Relaxed structures: Mg2Zn3S5

Shear strain was applied to Mg2Zn3S5 between [1-100] and [11-20]. The strain is the decrease of the right angle between them, in hundredths of a radian. Indices refer to the conventional cell of the ordered crystal (R3m). Only the atoms relaxed in the strained cells.

Mg2Zn3S5 (R3m), relaxed in HSE06 (our DFT code):
{"group": "R3m", "cell": {"a": 3.899, "c": 47.932}, "sites": [["Mg", "3a", 0, 0, 0.2681], ["Mg", "3a", 0, 0, 0.5318], ["S", "3a", 0, 0, 0.0824], ["S", "3a", 0, 0, 0.2169], ["S", "3a", 0, 0, 0.4806], ["S", "3a", 0, 0, 0.6842], ["S", "3a", 0, 0, 0.9528], ["Zn", "3a", 0, 0, 0.0018], ["Zn", "3a", 0, 0, 0.1314], ["Zn", "3a", 0, 0, 0.7333]]}

Mg2Zn3S5 (R3m), relaxed in BEEF-vdW (VASP):
{"group": "R3m", "cell": {"a": 3.93, "c": 48.302}, "sites": [["Mg", "3a", 0, 0, 0.4679], ["Mg", "3a", 0, 0, 0.732], ["S", "3a", 0, 0, 0.0476], ["S", "3a", 0, 0, 0.3159], ["S", "3a", 0, 0, 0.519], ["S", "3a", 0, 0, 0.783], ["S", "3a", 0, 0, 0.9175], ["Zn", "3a", 0, 0, 0.2667], ["Zn", "3a", 0, 0, 0.8685], ["Zn", "3a", 0, 0, 0.9985]]}

Mg2Zn3S5 (R3m), relaxed in r2SCAN+D3(BJ) (our DFT code):
{"group": "R3m", "cell": {"a": 3.86, "c": 47.562}, "sites": [["Mg", "3a", 0, 0, 0.4685], ["Mg", "3a", 0, 0, 0.7318], ["S", "3a", 0, 0, 0.0467], ["S", "3a", 0, 0, 0.3156], ["S", "3a", 0, 0, 0.5198], ["S", "3a", 0, 0, 0.783], ["S", "3a", 0, 0, 0.9177], ["Zn", "3a", 0, 0, 0.2667], ["Zn", "3a", 0, 0, 0.8689], ["Zn", "3a", 0, 0, 0.9979]]}

Mg2Zn3S5 (R3m), relaxed in PBEsol+D3 (SIESTA):
{"group": "R3m", "cell": {"a": 3.855, "c": 47.527}, "sites": [["Mg", "3a", 0, 0, 0.2684], ["Mg", "3a", 0, 0, 0.5312], ["S", "3a", 0, 0, 0.082], ["S", "3a", 0, 0, 0.217], ["S", "3a", 0, 0, 0.4798], ["S", "3a", 0, 0, 0.6845], ["S", "3a", 0, 0, 0.9537], ["Zn", "3a", 0, 0, 0.0026], ["Zn", "3a", 0, 0, 0.1308], ["Zn", "3a", 0, 0, 0.7334]]}

Mg2Zn3S5 (R3m), +1.12% shear strain between [1-100] and [11-20], relaxed in HSE06 (our DFT code):
10
Lattice="-3.3873 -1.9682 0 3.3654 -1.9304 0 1.1364 1.9556 15.9776" pbc="T T T"
S 0 0.008 2.262
Mg 1.115 -1.946 3.128
S 1.115 -1.947 5.579
Mg -1.136 -1.97 6.463
S 2.251 -0.007 8.918
Zn 1.115 -1.953 9.68
S 1.115 -1.944 12.029
Zn 0 0.008 12.784
S 0 0.021 15.138
Zn 1.114 -1.93 15.89

Mg2Zn3S5 (R3m), +1.12% shear strain between [1-100] and [11-20], relaxed in PBEsol (our DFT code):
10
Lattice="-3.3536 -1.9487 0 3.332 -1.9112 0 1.1251 1.9362 15.8826" pbc="T T T"
S 0 0.008 2.205
Mg 1.104 -1.927 3.098
S 1.103 -1.926 5.542
Mg -1.125 -1.949 6.452
S 2.229 -0.007 8.903
Zn 1.104 -1.934 9.649
S 1.103 -1.925 11.967
Zn 0 0.008 12.707
S 0 0.021 15.032
Zn 1.103 -1.912 15.77

Mg2Zn3S5 (R3m), +1.12% shear strain between [1-100] and [11-20], relaxed in r2SCAN (our DFT code):
10
Lattice="-3.3717 -1.9592 0 3.35 -1.9216 0 1.1312 1.9467 15.9308" pbc="T T T"
S 0 0.008 2.235
Mg 1.109 -1.937 3.112
S 1.109 -1.938 5.561
Mg -1.131 -1.961 6.456
S 2.241 -0.007 8.91
Zn 1.11 -1.944 9.667
S 1.109 -1.935 11.999
Zn 0 0.009 12.747
S 0 0.022 15.085
Zn 1.109 -1.921 15.832

Mg2Zn3S5 (R3m), +1.12% shear strain between [1-100] and [11-20], relaxed in BEEF-vdW (VASP):
10
Lattice="-3.4146 -1.9841 0 3.3926 -1.946 0 1.1455 1.9714 16.101" pbc="T T T"
S 0.007 0.015 2.297
Mg 1.13 -1.954 3.155
S 1.13 -1.96 5.62
Mg -1.139 -1.983 6.501
S 2.26 -0.015 8.97
Zn 1.112 -1.981 9.748
S 1.12 -1.954 12.117
Zn -0.003 0.015 12.884
S 0.001 0.017 15.261
Zn 1.125 -1.953 16.029

Mg2Zn3S5 (R3m), +1.12% shear strain between [1-100] and [11-20], relaxed in r2SCAN+D3(BJ) (our DFT code):
10
Lattice="-3.3538 -1.9488 0 3.3322 -1.9114 0 1.1252 1.9363 15.8542" pbc="T T T"
S 0 0.009 2.223
Mg 1.103 -1.927 3.098
S 1.104 -1.928 5.534
Mg -1.125 -1.951 6.427
S 2.229 -0.007 8.867
Zn 1.104 -1.934 9.62
S 1.104 -1.925 11.941
Zn 0 0.009 12.684
S 0 0.022 15.012
Zn 1.103 -1.911 15.754

Mg2Zn3S5 (R3m), +1.12% shear strain between [1-100] and [11-20], relaxed in PBEsol+D3 (SIESTA):
10
Lattice="-3.3495 -1.9463 0 3.3279 -1.9089 0 1.1237 1.9339 15.8411" pbc="T T T"
S 0.001 0.009 2.2
Mg 1.103 -1.924 3.088
S 1.105 -1.927 5.528
Mg -1.12 -1.951 6.438
S 2.225 -0.006 8.879
Zn 1.101 -1.929 9.627
S 1.101 -1.92 11.943
Zn -0.002 0.011 12.672
S -0.002 0.02 14.992
Zn 1.1 -1.912 15.72

Mg2Zn3S5 (R3m), +2.25% shear strain between [1-100] and [11-20], relaxed in HSE06 (our DFT code):
10
Lattice="-3.3983 -1.9873 0 3.3544 -1.9114 0 1.1474 1.962 15.9776" pbc="T T T"
S 0 0.017 2.262
Mg 1.103 -1.942 3.128
S 1.104 -1.944 5.579
Mg -1.147 -1.991 6.463
S 2.252 -0.013 8.918
Zn 1.104 -1.957 9.68
S 1.104 -1.938 12.028
Zn 0 0.017 12.784
S -0.001 0.043 15.137
Zn 1.103 -1.911 15.89

Mg2Zn3S5 (R3m), +2.25% shear strain between [1-100] and [11-20], relaxed in PBEsol (our DFT code):
10
Lattice="-3.3645 -1.9676 0 3.3211 -1.8923 0 1.136 1.9425 15.8826" pbc="T T T"
S 0 0.017 2.205
Mg 1.093 -1.924 3.098
S 1.093 -1.923 5.542
Mg -1.136 -1.971 6.452
S 2.229 -0.014 8.903
Zn 1.093 -1.938 9.649
S 1.093 -1.919 11.967
Zn 0 0.017 12.707
S -0.001 0.043 15.032
Zn 1.092 -1.892 15.77

Mg2Zn3S5 (R3m), +2.25% shear strain between [1-100] and [11-20], relaxed in r2SCAN (our DFT code):
10
Lattice="-3.3827 -1.9782 0 3.339 -1.9026 0 1.1421 1.953 15.9308" pbc="T T T"
S 0 0.017 2.235
Mg 1.098 -1.933 3.112
S 1.099 -1.935 5.561
Mg -1.142 -1.983 6.456
S 2.242 -0.014 8.91
Zn 1.099 -1.949 9.667
S 1.098 -1.929 11.999
Zn 0 0.017 12.747
S -0.001 0.044 15.085
Zn 1.098 -1.902 15.832

Mg2Zn3S5 (R3m), +2.25% shear strain between [1-100] and [11-20], relaxed in BEEF-vdW (VASP):
10
Lattice="-3.4257 -2.0034 0 3.3815 -1.9268 0 1.1567 1.9779 16.101" pbc="T T T"
S -0.001 0.025 2.298
Mg 1.112 -1.949 3.154
S 1.109 -1.953 5.619
Mg -1.16 -2.001 6.5
S 2.267 -0.011 8.97
Zn 1.11 -1.972 9.748
S 1.116 -1.963 12.117
Zn 0.005 0.005 12.885
S 0.002 0.037 15.261
Zn 1.114 -1.932 16.03

Mg2Zn3S5 (R3m), +2.25% shear strain between [1-100] and [11-20], relaxed in r2SCAN+D3(BJ) (our DFT code):
10
Lattice="-3.3647 -1.9677 0 3.3213 -1.8925 0 1.1361 1.9426 15.8542" pbc="T T T"
S 0 0.017 2.223
Mg 1.092 -1.923 3.098
S 1.093 -1.925 5.534
Mg -1.135 -1.973 6.427
S 2.23 -0.015 8.867
Zn 1.094 -1.939 9.62
S 1.093 -1.919 11.941
Zn 0 0.018 12.684
S -0.001 0.044 15.012
Zn 1.092 -1.891 15.754

Mg2Zn3S5 (R3m), +2.25% shear strain between [1-100] and [11-20], relaxed in PBEsol+D3 (SIESTA):
10
Lattice="-3.3604 -1.9652 0 3.3171 -1.8901 0 1.1346 1.9401 15.8411" pbc="T T T"
S 0 0.016 2.2
Mg 1.092 -1.923 3.088
S 1.099 -1.923 5.528
Mg -1.126 -1.971 6.438
S 2.225 -0.012 8.879
Zn 1.09 -1.931 9.627
S 1.088 -1.915 11.943
Zn -0.003 0.021 12.672
S -0.004 0.042 14.992
Zn 1.087 -1.894 15.719

Mg2Zn3S5 (R3m), +3.38% shear strain between [1-100] and [11-20], relaxed in HSE06 (our DFT code):
10
Lattice="-3.4093 -2.0064 0 3.3434 -1.8923 0 1.1584 1.9684 15.9776" pbc="T T T"
S -0.001 0.026 2.262
Mg 1.092 -1.938 3.128
S 1.093 -1.941 5.579
Mg -1.157 -2.012 6.463
S 2.253 -0.02 8.918
Zn 1.094 -1.961 9.681
S 1.092 -1.933 12.028
Zn 0 0.025 12.785
S -0.002 0.064 15.137
Zn 1.091 -1.892 15.89

Mg2Zn3S5 (R3m), +3.38% shear strain between [1-100] and [11-20], relaxed in PBEsol (our DFT code):
10
Lattice="-3.3754 -1.9864 0 3.3102 -1.8735 0 1.1469 1.9488 15.8826" pbc="T T T"
S -0.001 0.025 2.206
Mg 1.082 -1.921 3.098
S 1.082 -1.92 5.542
Mg -1.146 -1.991 6.452
S 2.231 -0.021 8.903
Zn 1.083 -1.942 9.649
S 1.082 -1.914 11.967
Zn 0 0.025 12.707
S -0.002 0.065 15.032
Zn 1.08 -1.873 15.771

Mg2Zn3S5 (R3m), +3.38% shear strain between [1-100] and [11-20], relaxed in r2SCAN (our DFT code):
10
Lattice="-3.3937 -1.9972 0 3.3281 -1.8836 0 1.1531 1.9593 15.9308" pbc="T T T"
S -0.001 0.025 2.235
Mg 1.087 -1.93 3.111
S 1.088 -1.933 5.561
Mg -1.152 -2.004 6.456
S 2.243 -0.021 8.91
Zn 1.089 -1.953 9.667
S 1.088 -1.923 11.999
Zn 0 0.026 12.747
S -0.002 0.065 15.085
Zn 1.086 -1.883 15.832

Mg2Zn3S5 (R3m), +3.38% shear strain between [1-100] and [11-20], relaxed in r2SCAN+D3(BJ) (our DFT code):
10
Lattice="-3.3756 -1.9866 0 3.3104 -1.8736 0 1.147 1.9489 15.8542" pbc="T T T"
S -0.001 0.026 2.224
Mg 1.081 -1.92 3.098
S 1.082 -1.923 5.534
Mg -1.146 -1.994 6.427
S 2.231 -0.022 8.867
Zn 1.084 -1.943 9.62
S 1.082 -1.913 11.941
Zn 0 0.027 12.685
S -0.003 0.067 15.012
Zn 1.079 -1.872 15.755
